Relaxed structures: Hf2TiSnO8

In Hf2TiSnO8, one O atom in 32 (site 4 of 4) was replaced by H, N or As. All runs used one cell of 48 atoms, in which the atoms and the lattice relaxed.

H substituting for O (site 4 of 4) in Hf2TiSnO8 (P2), 1 in 32, spin-polarized, relaxed in PBE:
48
Lattice="-2.7874 5.5863 5.3088 -2.8384 -5.5859 5.2814 11.169 0.051 -0.0427" pbc="T T T"
O 0.694 -0.674 0.745
O 6.305 -0.651 0.815
Hf -0.702 0.713 1.331
Hf 4.967 0.704 1.36
O 9.123 -0.712 1.819
O 3.444 -0.576 1.793
O 2.061 -2.099 3.377
O 7.66 -2.121 3.449
O 7.632 3.481 3.435
O -0.653 0.713 3.486
O 4.933 0.769 3.47
O 2.014 3.532 3.524
Ti 0.664 -3.477 3.712
Ti 6.245 -3.443 3.914
Hf 3.456 -0.641 3.928
Hf -2.071 -0.73 3.979
Ti 0.67 2.113 3.965
Ti 6.281 2.164 3.956
O 4.902 -2.084 4.401
O 7.67 0.729 4.382
O 2.048 0.779 4.444
O -0.693 3.451 4.418
O 4.881 3.52 4.45
O -0.576 -2.244 4.527
O 1.912 -4.712 4.562
O 6.209 -3.484 6
O 3.449 -0.665 6.047
O 0.714 2.148 6.008
O 6.297 2.115 5.96
O -2.076 -0.762 6.085
Hf 7.658 0.691 6.52
H 0.619 -3.408 6.564
Sn 4.833 -2.094 6.552
Hf 2.072 0.749 6.607
Sn -0.682 3.522 6.562
Sn 4.913 3.472 6.61
Sn -0.685 -2.162 6.671
O 6.232 -0.681 7.048
O 3.359 -3.373 7.121
O -2.101 2.08 7.102
O -2.13 -3.505 7.195
O 0.661 -0.667 7.152
O 3.478 2.121 7.187
O -3.519 0.713 8.692
O 2.034 0.811 8.757
Hf 6.212 -0.63 9.178
Hf 0.635 -0.631 9.261
O 4.781 0.783 9.708

N substituting for O (site 4 of 4) in Hf2TiSnO8 (P2), 1 in 32, spin-polarized, relaxed in PBE:
48
Lattice="-2.8124 5.6007 5.2806 -2.8023 -5.5848 5.2691 11.183 -0.0101 -0.0237" pbc="T T T"
O 0.706 -0.685 0.792
O 6.324 -0.739 0.78
Hf 4.943 0.666 1.341
Hf 10.477 0.712 1.298
O 3.474 -0.688 1.826
O 9.085 -0.717 1.81
O 2.051 -2.147 3.46
O 7.635 -2.148 3.451
O -0.675 0.746 3.476
O 4.95 0.713 3.476
O 7.638 3.447 3.454
O 2.017 3.477 3.5
Ti 0.688 -3.486 3.934
Ti 6.279 -3.493 3.938
Hf -2.1 -0.693 3.945
Hf 3.474 -0.686 3.949
Ti 6.283 2.101 3.943
Ti 0.678 2.113 3.957
O -0.673 -2.145 4.376
O 4.916 -2.144 4.418
O 7.648 0.748 4.416
O 2.048 0.756 4.431
O 4.922 3.43 4.413
O -0.693 3.452 4.435
O 6.273 -3.498 5.991
O 0.701 2.127 6.008
O 6.29 2.095 5.99
N 0.692 -3.478 6.056
O -2.112 -0.71 6.06
O 3.471 -0.704 6.057
Sn -0.731 -2.104 6.607
Sn 4.882 -2.117 6.568
Hf -3.498 0.725 6.579
Hf 2.08 0.732 6.581
Sn 4.892 3.447 6.578
Sn -0.721 3.477 6.58
O 3.465 -3.472 7.148
O 0.669 -0.665 7.113
O 6.272 -0.696 7.089
O -2.105 2.099 7.13
O -2.148 -3.466 7.187
O 3.486 2.09 7.162
O -3.465 0.755 8.738
O 2.118 0.759 8.738
Hf 0.679 -0.682 9.218
Hf 6.265 -0.679 9.203
O -0.744 0.753 9.728
O 4.834 0.759 9.697

As substituting for O (site 4 of 4) in Hf2TiSnO8 (P2), 1 in 32, spin-polarized, relaxed in PBE:
48
Lattice="-2.6658 5.6647 5.4639 -2.729 -5.4891 5.244 11.1161 0.0635 0.1748" pbc="T T T"
O 0.773 -0.612 0.74
O 6.363 -0.565 0.967
Hf -0.625 0.763 1.37
Hf 4.957 0.735 1.538
O 9.105 -0.631 1.991
O 3.403 -0.472 1.984
O 0.74 2.143 2.112
O 6.381 2.109 2.188
O 2.171 -2.217 3.299
O -0.618 0.697 3.543
O 7.611 -2.062 3.598
Ti 0.664 -3.578 3.658
O 4.891 0.786 3.677
O 7.596 3.55 3.748
O 2.066 3.53 3.783
Ti 6.252 -3.413 4.12
O -0.633 -2.346 4.13
Hf 3.398 -0.677 4.12
Hf 9.107 -0.728 4.118
Ti 0.698 2.076 4.127
Ti 6.27 2.128 4.203
O 7.618 0.773 4.647
O -0.704 3.379 4.597
O 4.835 -2.095 4.658
O 2.001 0.748 4.668
O 4.892 3.478 4.742
As 1.515 -2.317 5.871
O -1.987 -0.692 6.033
O 0.981 2.399 6.139
O 6.397 -3.276 6.187
O 3.687 -0.39 6.31
O 6.389 2.235 6.279
Sn -0.509 3.64 6.72
Sn 4.967 -1.932 6.804
Hf 7.753 0.829 6.773
Hf 2.204 0.933 6.873
Sn 5.027 3.607 6.908
Sn -0.638 -1.841 6.974
O -1.922 2.137 7.175
O 6.377 -0.572 7.366
O 3.55 2.323 7.514
O 0.561 -0.092 7.558
O -3.273 0.684 8.744
O 2.315 0.893 9.09
Hf 6.309 -0.546 9.5
Hf 0.774 -0.481 9.552
O -0.771 0.796 10.108
O 4.966 0.945 10.065
